Relaxed structures: MgC2

In MgC2, every C atom was replaced by Si or Ge. Each began in the structure of MgC2, and the atoms and the lattice relaxed within its symmetry.

MgC2 (P42/mnm), relaxed in r2SCAN+rVV10 (VASP):
{"group": "P4_2/mnm", "cell": {"a": 3.926, "c": 4.899}, "sites": [["C", "4f", 0.1124, 0.8876, 0.5], ["Mg", "2a", 0, 0, 0]]}

MgC2 (P42/mnm), relaxed in rev-vdW-DF2 (VASP):
{"group": "P4_2/mnm", "cell": {"a": 3.93, "c": 4.931}, "sites": [["C", "4f", 0.1127, 0.8873, 0.5], ["Mg", "2a", 0, 0, 0]]}

MgC2 (P42/mnm), relaxed in LDA (Quantum ESPRESSO):
{"group": "P4_2/mnm", "cell": {"a": 3.882, "c": 4.84}, "sites": [["C", "4f", 0.1135, 0.8865, 0.5], ["Mg", "2a", 0, 0, 0]]}

MgSi2 (P42/mnm), unstable to distortion according to a learned potential, relaxed in r2SCAN+rVV10 (VASP):
{"group": "P4_2/mnm", "cell": {"a": 5.162, "c": 5.459}, "sites": [["Mg", "2a", 0, 0, 0], ["Si", "4f", 0.1465, 0.8535, 0.5]]}

MgSi2 (P42/mnm), unstable to distortion according to a learned potential, relaxed in rev-vdW-DF2 (VASP):
{"group": "P4_2/mnm", "cell": {"a": 5.187, "c": 5.373}, "sites": [["Mg", "2a", 0, 0, 0], ["Si", "4f", 0.1483, 0.8517, 0.5]]}

MgSi2 (P42/mnm), unstable to distortion according to a learned potential, relaxed in LDA (Quantum ESPRESSO):
{"group": "P4_2/mnm", "cell": {"a": 5.114, "c": 5.207}, "sites": [["Mg", "2a", 0, 0, 0], ["Si", "4f", 0.1499, 0.8501, 0.5]]}

MgGe2 (P42/mnm), unstable to distortion according to a learned potential, relaxed in r2SCAN+rVV10 (VASP):
{"group": "P4_2/mnm", "cell": {"a": 5.287, "c": 5.384}, "sites": [["Ge", "4f", 0.1518, 0.8482, 0.5], ["Mg", "2a", 0, 0, 0]]}

MgGe2 (P42/mnm), unstable to distortion according to a learned potential, relaxed in rev-vdW-DF2 (VASP):
{"group": "P4_2/mnm", "cell": {"a": 5.371, "c": 5.253}, "sites": [["Ge", "4f", 0.1545, 0.8455, 0.5], ["Mg", "2a", 0, 0, 0]]}

MgGe2 (P42/mnm), unstable to distortion according to a learned potential, relaxed in LDA (Quantum ESPRESSO):
{"group": "P4_2/mnm", "cell": {"a": 5.262, "c": 5.108}, "sites": [["Ge", "4f", 0.1561, 0.8439, 0.5], ["Mg", "2a", 0, 0, 0]]}
